Relaxed structures: SrV2P4O14

A uniaxial stress strained SrV2P4O14 along [010]. Positive strain is tensile. Indices refer to the conventional cell of the ordered crystal (P-1). The atoms and the rest of the lattice relaxed, so that the only stress is the imposed one.

SrV2P4O14 (P-1), -1.5% uniaxial strain along [010], spin-polarized, relaxed in PBEsol (VASP):
{"group": "P-1", "cell": {"a": 4.817, "b": 7.014, "c": 7.911, "alpha": 89.52, "beta": 87.65, "gamma": 74.32}, "sites": [["O", "2i", 0.0891, 0.2062, 0.3588], ["O", "2i", 0.1281, 0.6506, 0.91], ["O", "2i", 0.1844, 0.0851, 0.7074], ["O", "2i", 0.2019, 0.4384, 0.6488], ["O", "2i", 0.294, 0.4536, 0.2056], ["O", "2i", 0.3702, 0.8287, 0.4262], ["O", "2i", 0.4816, 0.2339, 0.8895], ["P", "2i", 0.0245, 0.3883, 0.2497], ["P", "2i", 0.3867, 0.2217, 0.7057], ["Sr", "1a", 0, 0, 0], ["V", "1b", 0, 0, 0.5], ["V", "1e", 0.5, 0.5, 0]]}

SrV2P4O14 (P-1), -0.75% uniaxial strain along [010], spin-polarized, relaxed in PBEsol (VASP):
{"group": "P-1", "cell": {"a": 4.814, "b": 7.068, "c": 7.87, "alpha": 89.75, "beta": 87.68, "gamma": 73.81}, "sites": [["O", "2i", 0.0892, 0.2024, 0.355], ["O", "2i", 0.1236, 0.6498, 0.9135], ["O", "2i", 0.1818, 0.0899, 0.7072], ["O", "2i", 0.1985, 0.4407, 0.6486], ["O", "2i", 0.3, 0.4479, 0.2068], ["O", "2i", 0.3738, 0.8275, 0.4301], ["O", "2i", 0.4848, 0.2359, 0.8878], ["P", "2i", 0.0281, 0.3856, 0.2484], ["P", "2i", 0.3846, 0.2243, 0.7042], ["Sr", "1a", 0, 0, 0], ["V", "1b", 0, 0, 0.5], ["V", "1e", 0.5, 0.5, 0]]}

SrV2P4O14 (P-1), +0.75% uniaxial strain along [010], spin-polarized, relaxed in PBEsol (VASP):
{"group": "P-1", "cell": {"a": 4.806, "b": 7.176, "c": 7.795, "alpha": 90.13, "beta": 92.29, "gamma": 107.1}, "sites": [["O", "2i", 0.0887, 0.8036, 0.6516], ["O", "2i", 0.1161, 0.3511, 0.0802], ["O", "2i", 0.1762, 0.9015, 0.2933], ["O", "2i", 0.1928, 0.5553, 0.3515], ["O", "2i", 0.3105, 0.5625, 0.7916], ["O", "2i", 0.38, 0.1741, 0.5634], ["O", "2i", 0.4894, 0.7606, 0.115], ["P", "2i", 0.0342, 0.6192, 0.7539], ["P", "2i", 0.3806, 0.7713, 0.2981], ["Sr", "1a", 0, 0, 0], ["V", "1b", 0, 0, 0.5], ["V", "1e", 0.5, 0.5, 0]]}

SrV2P4O14 (P-1), +1.5% uniaxial strain along [010], spin-polarized, relaxed in PBEsol (VASP):
{"group": "P-1", "cell": {"a": 4.803, "b": 7.23, "c": 7.764, "alpha": 90.25, "beta": 92.33, "gamma": 107.44}, "sites": [["O", "2i", 0.0876, 0.8051, 0.6535], ["O", "2i", 0.1142, 0.3511, 0.0782], ["O", "2i", 0.1733, 0.8978, 0.2931], ["O", "2i", 0.1917, 0.5539, 0.3517], ["O", "2i", 0.3131, 0.5661, 0.7913], ["O", "2i", 0.3827, 0.1738, 0.561], ["O", "2i", 0.4907, 0.7591, 0.1159], ["P", "2i", 0.0355, 0.6209, 0.7546], ["P", "2i", 0.3786, 0.7696, 0.2988], ["Sr", "1a", 0, 0, 0], ["V", "1b", 0, 0, 0.5], ["V", "1e", 0.5, 0.5, 0]]}

SrV2P4O14 (P-1), +1.5% uniaxial strain along [010], other dimensions held, spin-polarized, relaxed in PBEsol (VASP):
{"group": "P-1", "cell": {"a": 4.812, "b": 7.23, "c": 7.824, "alpha": 90.19, "beta": 92.09, "gamma": 107.04}, "sites": [["O", "2i", 0.0845, 0.8, 0.649], ["O", "2i", 0.1197, 0.3502, 0.0819], ["O", "2i", 0.1757, 0.9012, 0.2927], ["O", "2i", 0.1935, 0.5569, 0.3506], ["O", "2i", 0.3072, 0.5626, 0.7934], ["O", "2i", 0.3802, 0.1715, 0.5657], ["O", "2i", 0.4887, 0.7596, 0.1147], ["P", "2i", 0.0316, 0.6185, 0.7531], ["P", "2i", 0.38, 0.7717, 0.2972], ["Sr", "1a", 0, 0, 0], ["V", "1b", 0, 0, 0.5], ["V", "1e", 0.5, 0.5, 0]]}
